Tetragonal TaNbPd from first principles

The starting structure is a calculated one from the Alexandria database (agm005618677).

VASP relaxed the cell in r2SCAN, with PBE PAW potentials (Nb_sv, Pd, Ta_pv), a 450 eV cutoff, Gaussian smearing of 0.1 eV. That geometry also served for the hybrid HSE06 (VASP). A copy was also relaxed with PBEsol (VASP) and the machine-learned potential PET-OMat-S.

Computing times, on virtual CPUs of a shared Intel Xeon server
Method | k-points | One run
r2SCAN (VASP) | 12×12×4 | not given
r2SCAN (GPAW) | 12×12×4 | 3 min on 8 CPUs
PBEsol (VASP) | 12×12×4 | not given
SCAN+rVV10 (VASP) | 12×12×4 | not given
HSE06 (VASP) | 10×10×4 | not given
PET-OMat-S | n/a | under 1 s on 1 CPU
PBEsol+DMFT (w2dynamics) | 12×12×4 | not given
One run is the wall time to compute the 6-atom cell from scratch, at fixed geometry with those k-points, plus any analysis of its bands, orbitals and charges, which differs between methods. HSE06 (VASP) takes its exact exchange from every second k-point along each axis. DMFT's k-points and times are for primitive cells, which can have fewer atoms, and one run covers its bands and all the iterations of its loop.

HSE06 tends to make a metal's bands too wide and its moments too large, so a GGA is often nearer to measurement. The density of states is a broadened average over interpolated bands, and can be 20% or more from the value at the Fermi level itself.

The crystal is tetragonal (P4/nmm). Its primitive cell in POSCAR format:
TaNbPd
1.0
-3.2907 0 0
0 -3.2907 0
0 0 9.3894
Nb Pd Ta
2 2 2
Direct
0.5 0 0.5844
0 0.5 0.4156
0.5 0 0.9147
0 0.5 0.0853
0.5 0 0.2341
0 0.5 0.7659

Property | Method and value
Formation energy (eV/atom) | r2SCAN gives −0.269, PBEsol gives −0.266, PET-OMat-S gives −0.255
Volume per atom (Å³) | r2SCAN gives 16.95, PBEsol gives 16.54, PET-OMat-S gives 17.24
Bulk modulus (GPa) | PET-OMat-S gives 180
Density of states at E_F (states/eV per atom) | r2SCAN gives 0.73, HSE06 gives 0.57, PBEsol gives 0.77

It has no band gap in r2SCAN, and the states at the Fermi level are mainly Nb d and Ta d. It has none in HSE06 either. Dynamical mean-field theory (PBEsol+DMFT in w2dynamics; U = 3 eV and J = 0.48 eV on Nb d; U = 5.1 eV and J = 0.7 eV on Pd d) describes the paramagnet at 600 K. Such results depend on U and J. The paramagnet is a Fermi liquid. It has a mass enhancement of 1.0 and no large unscreened d moment.

At 0 K, PET-OMat-S finds no imaginary vibration in a supercell of 24 atoms.